Relaxed structures: Si2SSe3

In Si2SSe3, one Se atom in 18 (site 3 of 3) was replaced by Cl, As or Sb. All runs used one cell of 36 atoms, in which the atoms and the lattice relaxed.

Cl substituting for Se (site 3 of 3) in Si2SSe3 (Cm), 1 in 18, spin-polarized, relaxed in HSE06+D3 (VASP):
36
Lattice="3.0656 8.6698 5.1309 3.0656 -8.6698 5.1309 11.8759 0 0.2492" pbc="T T T"
Cl 4.309 0 0.57
S 12.314 0 1.779
Se 2.6 -2.904 3.41
Se 2.6 2.904 3.41
Se 8.579 -5.725 3.531
Se 8.579 5.725 3.531
Se 8.574 0 3.564
Se 4.754 -5.771 4.714
Se 4.728 0 4.656
Se 4.754 5.771 4.714
Se 10.681 -2.879 4.889
Se 10.681 2.879 4.889
Si 3.072 -7.242 5.135
Si 3.072 7.242 5.135
Si 9.117 -7.145 5.22
Si 9.117 7.145 5.22
Si 8.977 -4.33 5.279
Si 8.985 -1.422 5.285
Si 8.985 1.422 5.285
Si 8.977 4.33 5.279
Si 14.934 -4.316 5.38
Si 14.923 -1.465 5.356
Si 14.923 1.465 5.356
Si 14.934 4.316 5.38
Se 7.3 -2.877 5.753
Se 7.3 2.877 5.753
Se 13.276 -5.785 5.892
Se 13.258 0 5.861
Se 13.276 5.785 5.892
S 9.379 -5.754 6.817
S 9.366 0 6.831
S 9.379 5.754 6.817
S 15.335 -2.875 6.904
S 15.335 2.875 6.904
Se 5.673 0 8.56
Se 13.853 0 9.981

Cl substituting for Se (site 3 of 3) in Si2SSe3 (Cm), 1 in 18, spin-polarized, relaxed in rVV10 (our DFT code):
36
Lattice="2.8103 8.7661 4.9305 2.8103 -8.7661 4.9305 11.3038 0 -0.0096" pbc="T T T"
Cl 4.022 0 0.448
S 11.775 0 1.547
Se 2.358 -2.938 3.169
Se 8.066 0 3.187
Se 2.358 2.938 3.169
Se 4.492 0 4.408
Se 4.536 -5.822 4.467
Se 10.16 -2.928 4.517
Se 10.16 2.928 4.517
Se 4.536 5.822 4.467
Si 2.833 -7.321 4.932
Si 8.594 -7.216 4.891
Si 14.102 -4.362 4.931
Si 14.083 -1.482 4.905
Si 14.083 1.482 4.905
Si 14.102 4.362 4.931
Si 8.594 7.216 4.891
Si 2.833 7.321 4.932
Si 8.419 -4.385 4.962
Si 8.439 -1.44 4.96
Si 8.439 1.44 4.96
Si 8.419 4.385 4.962
Se 12.418 -5.862 5.478
Se 6.711 -2.911 5.463
Se 12.383 0 5.45
Se 6.711 2.911 5.463
Se 12.418 5.862 5.478
S 8.823 -5.834 6.538
S 14.482 -2.904 6.494
S 8.812 0 6.541
S 14.482 2.904 6.494
S 8.823 5.834 6.538
Se 10.862 -2.966 8.083
Se 5.187 0 8.107
Se 10.862 2.966 8.083
Se 13.098 0 9.407

Cl substituting for Se (site 3 of 3) in Si2SSe3 (Cm), 1 in 18, spin-polarized, relaxed in r2SCAN+D3(BJ) (our DFT code):
36
Lattice="2.8437 8.6414 4.9661 2.8437 -8.6414 4.9661 11.3989 0 0.0125" pbc="T T T"
Cl 4.057 0 0.464
S 11.843 0 1.553
Se 2.399 -2.894 3.237
Se 2.399 2.894 3.237
Se 8.144 0 3.266
Se 4.537 -5.747 4.517
Se 4.504 0 4.465
Se 4.537 5.747 4.517
Se 10.222 -2.875 4.572
Se 10.222 2.875 4.572
Si 8.654 -7.113 4.938
Si 8.654 7.113 4.938
Si 2.857 -7.217 4.967
Si 8.513 -4.315 5.001
Si 14.234 -4.302 4.985
Si 14.22 -1.461 4.963
Si 8.527 -1.417 5.003
Si 8.527 1.417 5.003
Si 14.22 1.461 4.963
Si 8.513 4.315 5.001
Si 14.234 4.302 4.985
Si 2.857 7.217 4.967
Se 12.573 -5.772 5.511
Se 6.832 -2.865 5.491
Se 12.55 0 5.49
Se 6.832 2.865 5.491
Se 12.573 5.772 5.511
S 14.617 -2.866 6.529
S 14.617 2.866 6.529
S 8.902 -5.737 6.555
S 8.899 0 6.565
S 8.902 5.737 6.555
Se 10.982 -2.937 8.198
Se 5.257 0 8.21
Se 10.982 2.937 8.198
Se 13.159 0 9.499

As substituting for Se (site 3 of 3) in Si2SSe3 (Cm), 1 in 18, spin-polarized, relaxed in HSE06+D3 (VASP):
36
Lattice="3.1031 8.6596 5.1071 3.1031 -8.6596 5.1071 11.9666 0 0.2887" pbc="T T T"
As 4.236 0 0.792
S 12.294 0 1.804
Se 2.649 -2.905 3.336
Se 2.649 2.905 3.336
Se 8.671 -5.789 3.6
Se 8.648 0 3.576
Se 8.671 5.789 3.6
Se 4.778 0 4.566
Se 4.779 -5.79 4.681
Se 4.779 5.79 4.681
Se 10.795 -2.875 4.858
Se 10.795 2.875 4.858
Si 3.095 -1.467 5.031
Si 3.095 1.467 5.031
Si 3.096 -4.314 5.063
Si 3.096 4.314 5.063
Si 9.094 -7.197 5.346
Si 9.116 -4.346 5.291
Si 9.101 -1.425 5.282
Si 9.101 1.425 5.282
Si 9.116 4.346 5.291
Si 9.094 7.197 5.346
Si 15.034 -7.234 5.367
Si 15.034 7.234 5.367
Se 13.377 -5.756 5.846
Se 7.433 -2.889 5.764
Se 13.405 0 5.838
Se 7.433 2.889 5.764
Se 13.377 5.756 5.846
S 9.547 -5.735 6.846
S 9.508 0 6.82
S 9.547 5.735 6.846
S 15.477 -2.871 6.87
S 15.477 2.871 6.87
Se 5.745 0 8.468
Se 13.893 0 10.025

As substituting for Se (site 3 of 3) in Si2SSe3 (Cm), 1 in 18, spin-polarized, relaxed in rVV10 (our DFT code):
36
Lattice="2.8413 8.7633 4.903 2.8413 -8.7633 4.903 11.3995 0 0.0082" pbc="T T T"
As 3.926 0 0.75
S 11.682 0 1.543
Se 2.409 -2.941 3.079
Se 2.409 2.941 3.079
Se 8.131 0 3.205
Se 4.542 0 4.288
Se 4.546 -5.864 4.419
Se 4.546 5.864 4.419
Se 10.282 -2.912 4.468
Se 10.282 2.912 4.468
Si 2.828 -1.489 4.823
Si 2.828 1.489 4.823
Si 14.196 -7.32 4.865
Si 2.835 -4.368 4.855
Si 2.835 4.368 4.855
Si 14.196 7.32 4.865
Si 8.535 -7.295 5.03
Si 8.574 -4.403 4.957
Si 8.562 -1.444 4.957
Si 8.562 1.444 4.957
Si 8.574 4.403 4.957
Si 8.535 7.295 5.03
Se 12.511 -5.821 5.392
Se 12.55 0 5.405
Se 12.511 5.821 5.392
Se 6.859 -2.923 5.467
Se 6.859 2.923 5.467
S 14.637 -2.904 6.417
S 14.637 2.904 6.417
S 8.97 0 6.53
S 9.002 -5.797 6.551
S 9.002 5.797 6.551
Se 5.246 0 7.991
Se 10.98 -2.896 8.132
Se 10.98 2.896 8.132
Se 13.108 0 9.418

As substituting for Se (site 3 of 3) in Si2SSe3 (Cm), 1 in 18, spin-polarized, relaxed in r2SCAN+D3(BJ) (our DFT code):
36
Lattice="2.8841 8.6263 4.938 2.8841 -8.6263 4.938 11.4921 0 0.0543" pbc="T T T"
As 3.995 0 0.693
S 11.789 0 1.576
Se 2.447 -2.894 3.146
Se 2.447 2.894 3.146
Se 8.22 0 3.295
Se 4.56 0 4.35
Se 4.559 -5.769 4.47
Se 4.559 5.769 4.47
Se 10.345 -2.867 4.552
Se 10.345 2.867 4.552
Si 2.875 -4.298 4.889
Si 2.874 -1.462 4.856
Si 2.874 1.462 4.856
Si 2.875 4.298 4.889
Si 14.334 -7.206 4.952
Si 8.661 -4.332 5.017
Si 8.65 -1.422 5.016
Si 8.65 1.422 5.016
Si 8.661 4.332 5.017
Si 14.334 7.206 4.952
Si 8.635 -7.176 5.068
Si 8.635 7.176 5.068
Se 12.674 -5.732 5.458
Se 6.973 -2.878 5.509
Se 12.709 0 5.459
Se 6.973 2.878 5.509
Se 12.674 5.732 5.458
S 14.773 -2.859 6.477
S 14.773 2.859 6.477
S 9.079 -5.717 6.588
S 9.051 0 6.571
S 9.079 5.717 6.588
Se 5.327 0 8.101
Se 11.12 -2.86 8.247
Se 11.12 2.86 8.247
Se 13.223 0 9.532

Sb substituting for Se (site 3 of 3) in Si2SSe3 (Cm), 1 in 18, spin-polarized, relaxed in HSE06+D3 (VASP):
36
Lattice="3.1116 8.6919 5.1117 3.1116 -8.6919 5.1117 12.0197 0 0.2759" pbc="T T T"
Sb 4.026 0 0.876
S 12.219 0 1.796
Se 2.7 -2.902 3.338
Se 2.7 2.902 3.338
Se 8.742 -5.77 3.589
Se 8.665 0 3.579
Se 8.742 5.77 3.589
Se 4.822 0 4.614
Se 4.765 -5.844 4.695
Se 4.765 5.844 4.695
Se 10.861 -2.848 4.831
Se 10.861 2.848 4.831
Si 3.132 -1.472 5.048
Si 3.132 1.472 5.048
Si 3.109 -4.33 5.062
Si 3.109 4.33 5.062
Si 9.198 -4.333 5.278
Si 9.153 -1.421 5.278
Si 9.153 1.421 5.278
Si 9.198 4.333 5.278
Si 15.041 -7.261 5.351
Si 9.108 -7.178 5.355
Si 9.108 7.178 5.355
Si 15.041 7.261 5.351
Se 13.411 -5.746 5.803
Se 7.504 -2.895 5.773
Se 13.495 0 5.827
Se 7.504 2.895 5.773
Se 13.411 5.746 5.803
S 9.646 -5.713 6.831
S 9.569 0 6.817
S 9.646 5.713 6.831
S 15.55 -2.894 6.862
S 15.55 2.894 6.862
Se 5.732 0 8.466
Se 13.876 0 10.039

Sb substituting for Se (site 3 of 3) in Si2SSe3 (Cm), 1 in 18, spin-polarized, relaxed in rVV10 (our DFT code):
36
Lattice="2.8598 8.7968 4.9161 2.8598 -8.7968 4.9161 11.4634 0 0.0116" pbc="T T T"
Sb 3.738 0 0.821
S 11.586 0 1.559
Se 2.472 -2.935 3.095
Se 2.472 2.935 3.095
Se 8.145 0 3.228
Se 4.542 -5.929 4.444
Se 4.602 0 4.364
Se 4.542 5.929 4.444
Se 10.36 -2.876 4.463
Se 10.36 2.876 4.463
Si 14.212 -7.347 4.881
Si 2.865 -4.384 4.865
Si 2.878 -1.495 4.856
Si 2.878 1.495 4.856
Si 2.865 4.384 4.865
Si 14.212 7.347 4.881
Si 8.583 -7.273 5.038
Si 8.67 -4.388 4.956
Si 8.621 -1.439 4.97
Si 8.621 1.439 4.97
Si 8.67 4.388 4.956
Si 8.583 7.273 5.038
Se 12.566 -5.802 5.38
Se 12.659 0 5.419
Se 12.566 5.802 5.38
Se 6.939 -2.934 5.487
Se 6.939 2.934 5.487
S 14.743 -2.93 6.437
S 14.743 2.93 6.437
S 9.114 -5.777 6.545
S 9.036 0 6.544
S 9.114 5.777 6.545
Se 5.247 0 8.013
Se 11.087 -2.955 8.141
Se 11.087 2.955 8.141
Se 13.136 0 9.448

Sb substituting for Se (site 3 of 3) in Si2SSe3 (Cm), 1 in 18, spin-polarized, relaxed in r2SCAN+D3(BJ) (our DFT code):
36
Lattice="2.9004 8.6607 4.9503 2.9004 -8.6607 4.9503 11.5669 0 0.0463" pbc="T T T"
Sb 3.818 0 0.775
S 11.717 0 1.582
Se 2.503 -2.888 3.164
Se 2.503 2.888 3.164
Se 8.239 0 3.304
Se 4.615 0 4.425
Se 4.549 -5.826 4.494
Se 10.426 -2.833 4.532
Se 10.426 2.833 4.532
Se 4.549 5.826 4.494
Si 2.894 -4.314 4.9
Si 2.92 -1.468 4.89
Si 2.92 1.468 4.89
Si 2.894 4.314 4.9
Si 14.364 -7.234 4.957
Si 8.762 -4.319 5.006
Si 8.713 -1.417 5.015
Si 8.713 1.417 5.015
Si 8.762 4.319 5.006
Si 14.364 7.234 4.957
Si 8.686 -7.156 5.074
Si 8.686 7.156 5.074
Se 12.734 -5.719 5.435
Se 12.734 5.719 5.435
Se 7.058 -2.889 5.52
Se 12.826 0 5.466
Se 7.058 2.889 5.52
S 14.881 -2.885 6.488
S 14.881 2.885 6.488
S 9.202 -5.694 6.574
S 9.124 0 6.57
S 9.202 5.694 6.574
Se 5.327 0 8.124
Se 11.226 -2.914 8.25
Se 11.226 2.914 8.25
Se 13.251 0 9.553
